Relaxed structures: ZrWMo2S8

A uniaxial stress strained ZrWMo2S8 along [100]. Positive strain is tensile. Indices refer to the conventional cell of the ordered crystal (Pmm2). The atoms and the rest of the lattice relaxed, so that the only stress is the imposed one.

ZrWMo2S8 (Pmm2), relaxed in optB88-vdW (CP2K):
{"group": "Pmm2", "cell": {"a": 3.285, "b": 12.351, "c": 5.724}, "sites": [["Mo", "1a", 0, 0, 0.6682], ["Mo", "1b", 0, 0.5, 0.3368], ["S", "2g", 0, 0.1248, 0.3316], ["S", "2g", 0, 0.3658, 0.6557], ["S", "2h", 0.5, 0.1254, 0.8361], ["S", "2h", 0.5, 0.3733, 0.1811], ["W", "1c", 0.5, 0, 0.1653], ["Zr", "1d", 0.5, 0.5, 0.8208]]}

ZrWMo2S8 (Pmm2), -2% uniaxial strain along [100], relaxed in PBE+D3(BJ) (VASP):
{"group": "Pmm2", "cell": {"a": 3.164, "b": 12.012, "c": 5.664}, "sites": [["Mo", "1a", 0, 0, 0.6682], ["Mo", "1b", 0, 0.5, 0.3369], ["S", "2g", 0, 0.1285, 0.335], ["S", "2g", 0, 0.3619, 0.6528], ["S", "2h", 0.5, 0.1286, 0.8359], ["S", "2h", 0.5, 0.3701, 0.1798], ["W", "1c", 0.5, 0, 0.1657], ["Zr", "1d", 0.5, 0.5, 0.8222]]}

ZrWMo2S8 (Pmm2), -2% uniaxial strain along [100], relaxed in optB88-vdW (CP2K):
{"group": "Pmm2", "cell": {"a": 3.219, "b": 12.388, "c": 5.757}, "sites": [["Mo", "1a", 0, 0, 0.6694], ["Mo", "1b", 0, 0.5, 0.3359], ["S", "2g", 0, 0.125, 0.334], ["S", "2g", 0, 0.3656, 0.6531], ["S", "2h", 0.5, 0.1256, 0.8383], ["S", "2h", 0.5, 0.373, 0.1783], ["W", "1c", 0.5, 0, 0.1663], ["Zr", "1d", 0.5, 0.5, 0.821]]}

ZrWMo2S8 (Pmm2), -1% uniaxial strain along [100], relaxed in PBE+D3(BJ) (VASP):
{"group": "Pmm2", "cell": {"a": 3.196, "b": 11.999, "c": 5.65}, "sites": [["Mo", "1a", 0, 0, 0.6678], ["Mo", "1b", 0, 0.5, 0.3371], ["S", "2g", 0, 0.1283, 0.334], ["S", "2g", 0, 0.3622, 0.6539], ["S", "2h", 0.5, 0.1285, 0.835], ["S", "2h", 0.5, 0.3703, 0.181], ["W", "1c", 0.5, 0, 0.1654], ["Zr", "1d", 0.5, 0.5, 0.822]]}

ZrWMo2S8 (Pmm2), -1% uniaxial strain along [100], relaxed in optB88-vdW (CP2K):
{"group": "Pmm2", "cell": {"a": 3.252, "b": 12.369, "c": 5.741}, "sites": [["Mo", "1a", 0, 0, 0.6688], ["Mo", "1b", 0, 0.5, 0.3364], ["S", "2g", 0, 0.1249, 0.3328], ["S", "2g", 0, 0.3657, 0.6544], ["S", "2h", 0.5, 0.1255, 0.8372], ["S", "2h", 0.5, 0.3731, 0.1797], ["W", "1c", 0.5, 0, 0.1658], ["Zr", "1d", 0.5, 0.5, 0.8209]]}

ZrWMo2S8 (Pmm2), +1% uniaxial strain along [100], relaxed in PBE+D3(BJ) (VASP):
{"group": "Pmm2", "cell": {"a": 3.261, "b": 11.974, "c": 5.62}, "sites": [["Mo", "1a", 0, 0, 0.6671], ["Mo", "1b", 0, 0.5, 0.3376], ["S", "2g", 0, 0.128, 0.3318], ["S", "2g", 0, 0.3626, 0.656], ["S", "2h", 0.5, 0.1281, 0.8331], ["S", "2h", 0.5, 0.3707, 0.1836], ["W", "1c", 0.5, 0, 0.1649], ["Zr", "1d", 0.5, 0.5, 0.8213]]}

ZrWMo2S8 (Pmm2), +1% uniaxial strain along [100], relaxed in optB88-vdW (CP2K):
{"group": "Pmm2", "cell": {"a": 3.317, "b": 12.333, "c": 5.707}, "sites": [["Mo", "1a", 0, 0, 0.6678], ["Mo", "1b", 0, 0.5, 0.3371], ["S", "2g", 0, 0.1247, 0.3304], ["S", "2g", 0, 0.3659, 0.6568], ["S", "2h", 0.5, 0.1253, 0.8351], ["S", "2h", 0.5, 0.3734, 0.1824], ["W", "1c", 0.5, 0, 0.165], ["Zr", "1d", 0.5, 0.5, 0.8206]]}

ZrWMo2S8 (Pmm2), +2% uniaxial strain along [100], relaxed in PBE+D3(BJ) (VASP):
{"group": "Pmm2", "cell": {"a": 3.293, "b": 11.961, "c": 5.604}, "sites": [["Mo", "1a", 0, 0, 0.6663], ["Mo", "1b", 0, 0.5, 0.3381], ["S", "2g", 0, 0.1278, 0.3303], ["S", "2g", 0, 0.3628, 0.6576], ["S", "2h", 0.5, 0.1279, 0.8317], ["S", "2h", 0.5, 0.3709, 0.1853], ["W", "1c", 0.5, 0, 0.1642], ["Zr", "1d", 0.5, 0.5, 0.8216]]}

ZrWMo2S8 (Pmm2), +2% uniaxial strain along [100], relaxed in optB88-vdW (CP2K):
{"group": "Pmm2", "cell": {"a": 3.35, "b": 12.314, "c": 5.689}, "sites": [["Mo", "1a", 0, 0, 0.6665], ["Mo", "1b", 0, 0.5, 0.3382], ["S", "2g", 0, 0.1246, 0.3285], ["S", "2g", 0, 0.366, 0.6588], ["S", "2h", 0.5, 0.1252, 0.8333], ["S", "2h", 0.5, 0.3736, 0.1845], ["W", "1c", 0.5, 0, 0.1638], ["Zr", "1d", 0.5, 0.5, 0.8212]]}

ZrWMo2S8 (Pmm2), +2% uniaxial strain along [100], other dimensions held, relaxed in PBE+D3(BJ) (VASP):
{"group": "Pmm2", "cell": {"a": 3.293, "b": 11.985, "c": 5.635}, "sites": [["Mo", "1a", 0, 0, 0.6664], ["Mo", "1b", 0, 0.5, 0.338], ["S", "2g", 0, 0.1274, 0.3306], ["S", "2g", 0, 0.3634, 0.6568], ["S", "2h", 0.5, 0.1274, 0.8322], ["S", "2h", 0.5, 0.3713, 0.185], ["W", "1c", 0.5, 0, 0.1642], ["Zr", "1d", 0.5, 0.5, 0.822]]}

ZrWMo2S8 (Pmm2), +2% uniaxial strain along [100], other dimensions held, relaxed in optB88-vdW (CP2K):
{"group": "Pmm2", "cell": {"a": 3.35, "b": 12.348, "c": 5.726}, "sites": [["Mo", "1a", 0, 0, 0.6669], ["Mo", "1b", 0, 0.5, 0.3379], ["S", "2g", 0, 0.1241, 0.329], ["S", "2g", 0, 0.3667, 0.6578], ["S", "2h", 0.5, 0.1247, 0.8341], ["S", "2h", 0.5, 0.3741, 0.184], ["W", "1c", 0.5, 0, 0.164], ["Zr", "1d", 0.5, 0.5, 0.8214]]}
